Relaxed structures: Zn3S2Te

In Zn3S2Te, a fraction x of the Zn atoms was replaced by Cd. Every composition used one cell of 12 atoms with 6 of these sites, and the atoms and the lattice relaxed.

Zn5CdS4Te2 (Cm), relaxed in HSE06:
{"group": "Cm", "cell": {"a": 6.985, "b": 12.257, "c": 6.985, "beta": 109.21}, "sites": [["Cd", "2a", 0.475, 0.5, 0.0234], ["S", "4b", 0.3671, 0.3192, 0.1301], ["S", "4b", 0.3766, 0.1688, 0.6259], ["Te", "2a", 0.3774, 0.5, 0.6066], ["Te", "2a", 0.391, 0, 0.1256], ["Zn", "2a", 0.4821, 0, 0.5201], ["Zn", "4b", 0.0069, 0.3201, 0.9891], ["Zn", "4b", 0.0115, 0.1837, 0.4921]]}

Zn5CdS4Te2 (Cm), relaxed in PBEsol:
{"group": "Cm", "cell": {"a": 6.897, "b": 12.107, "c": 6.897, "beta": 109.25}, "sites": [["Cd", "2a", 0.4735, 0.5, 0.0243], ["S", "4b", 0.3665, 0.3185, 0.1306], ["S", "4b", 0.377, 0.1687, 0.6258], ["Te", "2a", 0.3779, 0.5, 0.6058], ["Te", "2a", 0.3913, 0, 0.1255], ["Zn", "2a", 0.4818, 0, 0.5208], ["Zn", "4b", 0.0068, 0.3201, 0.9883], ["Zn", "4b", 0.0125, 0.184, 0.4922]]}

Zn5CdS4Te2 (Cm), relaxed in r2SCAN:
{"group": "Cm", "cell": {"a": 6.943, "b": 12.211, "c": 6.942, "beta": 109.12}, "sites": [["Cd", "2a", 0.0269, 0, 0.9751], ["S", "4b", 0.1228, 0.3313, 0.3743], ["S", "4b", 0.1337, 0.182, 0.8695], ["Te", "2a", 0.1089, 0.5, 0.8748], ["Te", "2a", 0.1218, 0, 0.3938], ["Zn", "2a", 0.0175, 0.5, 0.48], ["Zn", "4b", 0.4877, 0.316, 0.5078], ["Zn", "4b", 0.4934, 0.1797, 0.0115]]}

ZnCd5S4Te2 (P1), relaxed in PBEsol:
12
Lattice="4.2114 -0.0194 -5.9279 4.2096 0.0193 5.9267 -2.1047 -6.3686 -2.9839" pbc="T T T"
Cd 4.21 -4.106 -5.818
S 1.986 -4.206 -4.54
Cd 2.109 -2.282 -2.892
Cd 6.312 -2.358 -2.842
S 0.005 -2.148 -1.479
Te 4.214 -6.238 -1.42
S 4.206 -2.278 -1.419
Cd 4.207 -0.018 -0.244
Zn 4.215 -4.059 0.092
S 2.227 -4.178 1.366
Te 2.1 -0.022 1.545
Cd 2.106 -6.31 2.703

ZnCd5S4Te2 (P1), relaxed in r2SCAN:
12
Lattice="4.2552 -0.0227 -5.9701 4.254 0.0221 5.9692 -2.1265 -6.435 -3.0084" pbc="T T T"
Cd 4.255 -4.152 -5.856
S 2.001 -4.248 -4.578
Cd 6.381 -2.386 -2.861
Cd 2.128 -2.307 -2.914
S 0.007 -2.172 -1.486
Te 4.257 -6.301 -1.438
S 4.249 -2.306 -1.429
Cd 4.247 -0.019 -0.246
Zn 4.258 -4.102 0.087
S 2.258 -4.218 1.373
Te 2.122 -0.02 1.56
Cd 2.132 -6.372 2.719
